La3PbTe4 (Pm-3m)

This crystal was built from LaTe (Fm-3m) by replacing 25% of the La by Pb in an ordered pattern.

How was it computed?
We optimised the atoms and lattice with plane-wave PBEsol in VASP, keeping the symmetry. For comparison we relaxed it with the machine-learned potential PET-OMAD-S.

Computing times, on virtual CPUs of a shared server
Method | k-points | One run
PBEsol (VASP) | 6×6×6 | 3 min on 1 CPU
PET-OMAD-S | n/a | under 1 s on 1 CPU
One run is the wall time to compute the 8-atom cell from scratch, at fixed geometry with those k-points, plus any analysis of its bands, orbitals and charges, which differs between methods.

The thermal expansion is from quasi-harmonic theory to first order, for the perfect crystal. Against 85 measured crystals, PBEsol's mean coefficient was typically 8% off in insulators and 12% in metals, mostly too low, and one time in ten a quarter off or more. The phonons were computed in supercells, with k-meshes of their own and a smearing of 0.3 eV. The heat capacity is that of harmonic phonons and any free electrons at the static lattice, with the work of expansion. Against 97 measured crystals, PBEsol's heat capacity was typically 1.5% off, and one time in ten 5% or more.

Where are the atoms?
data_La3PbTe4
_symmetry_space_group_name_H-M 'Pm-3m'
_symmetry_Int_Tables_number 221
_cell_length_a 6.425
_cell_length_b 6.425
_cell_length_c 6.425
_cell_angle_alpha 90
_cell_angle_beta 90
_cell_angle_gamma 90
loop_
_atom_site_label
_atom_site_fract_x
_atom_site_fract_y
_atom_site_fract_z
Te1 0.5 0.5 0.5
Te2 0 0 0.5
Pb1 0 0 0
La1 0 0.5 0.5

What does the calculation predict?
Method | Formation energy (eV/atom) | Volume per atom (Å³) | Mean linear thermal expansion coefficient at 300 K (10⁻⁶/K) | Heat capacity at constant pressure at 300 K (J/(K·mol of atoms))
PBEsol | −1.260 | 33.15 | 12.9 | 25.4
PET-OMAD-S | −1.134 | 32.85 | n/a | n/a

It has no band gap in PBEsol.

What is known of its stability?
At 0 K, PBEsol finds no imaginary vibration at the zone centre, though PET-OMAD-S finds it unstable, with imaginary vibration at the zone centre (down to 26i cm⁻¹).